Relaxed structures: W3MoO12

In W3MoO12, one W atom in 6 (site 3 of 3) was replaced by V, Nb or Ta. All runs used one cell of 32 atoms, in which the atoms and the lattice relaxed.

V substituting for W (site 3 of 3) in W3MoO12 (P4), 1 in 6, spin-polarized, relaxed in PBE (VASP):
{"group": "I4", "cell": {"a": 7.523, "c": 16.217}, "sites": [["Mo", "2a", 0, 0, 0.3939], ["Mo", "2a", 0, 0, 0.8946], ["O", "2a", 0, 0, 0.2465], ["O", "2a", 0, 0, 0.5002], ["O", "2a", 0, 0, 0.7518], ["O", "2a", 0, 0, 0.9993], ["O", "4b", 0, 0.5, 0.249], ["O", "4b", 0, 0.5, 0.4982], ["O", "8c", 0.0011, 0.7513, 0.125], ["O", "8c", 0.0013, 0.751, 0.6249], ["O", "8c", 0.0116, 0.25, 0.8753], ["O", "8c", 0.0117, 0.2484, 0.3747], ["V", "2a", 0, 0, 0.1465], ["W", "2a", 0, 0, 0.6445], ["W", "4b", 0, 0.5, 0.1071], ["W", "4b", 0, 0.5, 0.3574]]}

Nb substituting for W (site 3 of 3) in W3MoO12 (P4), 1 in 6, relaxed in PBE (VASP):
{"group": "I4", "cell": {"a": 7.594, "c": 16.153}, "sites": [["Mo", "2a", 0, 0, 0.3914], ["Mo", "2a", 0, 0, 0.8921], ["Nb", "2a", 0, 0, 0.1482], ["O", "2a", 0, 0, 0.2581], ["O", "2a", 0, 0, 0.4993], ["O", "2a", 0, 0, 0.7491], ["O", "2a", 0, 0, 0.9982], ["O", "4b", 0, 0.5, 0.2495], ["O", "4b", 0, 0.5, 0.4971], ["O", "8c", 0.0001, 0.2504, 0.3766], ["O", "8c", 0.0001, 0.2492, 0.8743], ["O", "8c", 0.0009, 0.7512, 0.6229], ["O", "8c", 0.0009, 0.7444, 0.1261], ["W", "2a", 0, 0, 0.6407], ["W", "4b", 0, 0.5, 0.1065], ["W", "4b", 0, 0.5, 0.3586]]}

Ta substituting for W (site 3 of 3) in W3MoO12 (P4), 1 in 6, spin-polarized, relaxed in PBE (VASP):
{"group": "I4", "cell": {"a": 7.603, "c": 16.07}, "sites": [["Mo", "2a", 0, 0, 0.3901], ["Mo", "2a", 0, 0, 0.892], ["O", "2a", 0, 0, 0.2589], ["O", "2a", 0, 0, 0.499], ["O", "2a", 0, 0, 0.7493], ["O", "2a", 0, 0, 0.9992], ["O", "4b", 0, 0.5, 0.2491], ["O", "4b", 0, 0.5, 0.4971], ["O", "8c", 0.0001, 0.2489, 0.8745], ["O", "8c", 0.0001, 0.2509, 0.3767], ["O", "8c", 0.0002, 0.7512, 0.6229], ["O", "8c", 0.0002, 0.7444, 0.1258], ["Ta", "2a", 0, 0, 0.1465], ["W", "2a", 0, 0, 0.6402], ["W", "4b", 0, 0.5, 0.1071], ["W", "4b", 0, 0.5, 0.359]]}
